Relaxed structures: InAlNSb

Films of InAlNSb with (11-20) faces were cut to different thicknesses. Each has the bulk's composition, and bare surfaces. Indices refer to the conventional cell of the ordered crystal (R3m). The in-plane lattice was held at the bulk's, and all atoms relaxed.

The (11-20) surface of InAlNSb (R3m), 3.9 Å film, relaxed in PBE (VASP):
8
Lattice="6.9955 0.0028 0 -2.2263 6.4584 0 0 0 14.9727" pbc="T T F"
Sb 3.665 2.188 5.878
N -0.721 5.612 7.103
In -1.209 3.562 7.179
Al 0.888 6.403 7.304
Al 2.001 3.173 7.668
In -0.096 0.332 7.794
N 0.392 2.383 7.87
Sb 2.552 5.417 9.095

The (11-20) surface of InAlNSb (R3m), 5.9 Å film, relaxed in PBE (VASP):
12
Lattice="6.9955 0.0028 0 -2.2263 6.4584 0 0 0 16.9454" pbc="T T F"
Sb 3.34 2.498 5.975
Al 0.828 6.422 6.707
N -0.758 5.571 6.786
In -1.058 3.468 6.884
In 0.399 0.104 8.473
N 0.284 2.404 8.473
Al 2.13 2.885 8.473
Sb 2.575 5.524 8.473
In -1.058 3.468 10.061
N -0.758 5.571 10.159
Al 0.828 6.422 10.238
Sb 3.34 2.498 10.97

The (11-20) surface of InAlNSb (R3m), 7.9 Å film, relaxed in PBE (VASP):
16
Lattice="6.9955 0.0028 0 -2.2263 6.4584 0 0 0 18.9181" pbc="T T F"
Sb 3.369 2.458 5.78
Al 3.028 0.022 6.837
N -0.746 5.56 7.028
In 5.804 3.456 7.052
Al 2.074 2.967 8.149
N 0.278 2.443 8.408
In 0.388 0.15 8.564
Sb 2.496 5.559 8.613
Sb 3.61 2.33 10.305
In -0.725 3.379 10.354
N -0.835 5.672 10.511
Al 0.961 6.196 10.769
In 6.917 0.227 11.867
N 0.367 2.331 11.89
Al 1.915 3.251 12.081
Sb 2.256 5.687 13.138
